Crystal record: Y2CoPt3Si4 (P-4m2)

Y2CoPt3Si4 was derived from Y2FePt3Si4 (P-4m2) by replacing Fe by Co.

Method
Our DFT code relaxed the cell in r2SCAN, with our DFT code's soft PAW datasets, plane waves to 500 eV, Gaussian smearing of 0.1 eV. A copy was also relaxed with PBEsol (our DFT code) and the machine-learned potential SevenNet-l3i5.

Computing times, on virtual CPUs of a shared AMD EPYC server
Method | k-points | One run
r2SCAN (our DFT code) | 9×9×4 | 3.2 min on 1 CPU
PBEsol (our DFT code) | 9×9×4 | 2.1 min on 1 CPU
v2-sregTM (VASP) | 9×9×4 | not given
r2SCAN+rVV10 (our DFT code) | 9×9×4 | 2.1 min on 1 CPU
SevenNet-l3i5 | n/a | under 1 s on 1 CPU
PBEsol+DMFT (w2dynamics) | 8×8×4 | not given
One run is the wall time to compute the 10-atom cell from scratch, at fixed geometry with those k-points, plus any analysis of its bands, orbitals and charges, which differs between methods. DMFT's k-points and times are for primitive cells, which can have fewer atoms, and one run covers its bands and all the iterations of its loop.

r2SCAN tends to overstate a metal's moments. Bulk Y2CoPt3Si4 was computed with parallel spins. At its relaxed geometry under PBEsol, the lower of two antiparallel starts ends within 15 meV per magnetic atom, so the true order is left open. That test may not hold for r2SCAN, which finds much larger moments.

Structure
data_Y2CoPt3Si4
_symmetry_space_group_name_H-M 'P-4m2'
_symmetry_Int_Tables_number 115
_cell_length_a 4.101
_cell_length_b 4.101
_cell_length_c 9.887
_cell_angle_alpha 90
_cell_angle_beta 90
_cell_angle_gamma 90
loop_
_atom_site_label
_atom_site_fract_x
_atom_site_fract_y
_atom_site_fract_z
Si1 0.5 0.5 0.5
Si2 0 0 0.5
Si3 0.5 0 0.1267
Co1 0 0 0
Y1 0 0.5 0.2457
Pt1 0.5 0.5 0
Pt2 0.5 0 0.3711

Stability
At 0 K, PBEsol finds no imaginary vibration at the zone centre.

Properties
Property | Method and value
Formation energy (eV/atom) | r2SCAN gives −1.084, PBEsol gives −1.079, SevenNet-l3i5 gives −1.031
Spin moment per atom (μB) | r2SCAN gives 0.10, PBEsol gives 0.07
Volume per atom (Å³) | r2SCAN gives 16.63, PBEsol gives 16.31, SevenNet-l3i5 gives 16.76
Bulk modulus (GPa) | r2SCAN gives 160, PBEsol gives 166, SevenNet-l3i5 gives 151

It has no band gap in r2SCAN. Dynamical mean-field theory (PBEsol+DMFT in w2dynamics; U = 7.3 eV and J = 0.88 eV on Co d) describes the paramagnet at 600 K. Such results depend on U and J. The paramagnet is a metal whose quasiparticles are damped, so its mass enhancement is rough. It has a mass enhancement of 1.6 and no large unscreened d moment.